Zr2TaCN (C2)

This crystal was modelled from Zr2VCN (C2; itself made from Zr3N2 by substitution) by replacing V by Ta.

Method
Structure relaxed by r2SCAN in our DFT code. Relaxed separately: the hybrid HSE06 (our DFT code).

Computing times, on virtual CPUs of a shared AMD EPYC server
Method | k-points | One run
r2SCAN (our DFT code) | 7×7×7 | 3.1 min on 1 CPU
r2SCAN-L (VASP) | 7×7×7 | not given
r2SCAN+SOC (our DFT code) | 7×7×7 | 2.1 min on 4 CPUs
HSE06 (our DFT code) | 7×7×7 | 2.1 min on 6 CPUs
HSE12s (our DFT code) | 7×7×7 | 2.9 min on 6 CPUs
One run is the wall time to compute the 10-atom cell from scratch, at fixed geometry with those k-points, plus any analysis of its bands, orbitals and charges, which differs between methods.

The formation energy's elemental references include diamond-cubic C. The resistivity is only the part that phonons cause in a perfect, ordered crystal, by the Boltzmann equation with harmonic phonons and no thermal expansion. In tests, half of 74 compounds measured 1.1 to 2 times r2SCAN's value, or 1.2 to 2.1 times PBEsol's, in part from their defects. A quarter measured more, carbides often several times as much, and a few about a third less than was computed. Spin-orbit coupling is left out, and can matter with Ta: in tests with Ta, W, Re, Ir and Pt, leaving it out put the resistivity 4 to 36% low. The mean over directions is the inverse of the mean conductivity, and is near a polycrystal's value. HSE06 tends to make a metal's bands too wide and its moments too large, so a GGA is often nearer to measurement.

Structure
The crystal is monoclinic (C2). Its primitive cell in POSCAR format:
Zr2TaCN
1.0
4.8481 -2.8074 -0.05
4.8481 2.8074 -0.05
-3.2862 0 5.1904
C N Ta Zr
2 2 2 4
Direct
0.8546 0.344 0.7786
0.656 0.1454 0.2214
0.3311 0.8403 0.2572
0.1597 0.6689 0.7428
0.9302 0.7494 0.0007
0.2506 0.0698 0.9993
0.7475 0.9265 0.5045
0.4199 0.5801 0.5
0.0735 0.2525 0.4955
0.5769 0.4231 0

Properties
Property | r2SCAN | HSE06
Formation energy (eV/atom) | −1.111 | −1.085
Volume per atom (Å³) | 14.04 | 13.87
Resistivity from phonons at 300 K (mean over directions), in μΩ cm | 46.9 | n/a

It has no band gap in r2SCAN, and the states at the Fermi level are mainly Zr d and Ta d. It has none in HSE06 or HSE12s either.

Stability
At 0 K, r2SCAN finds no imaginary vibration in a supercell of 80 atoms.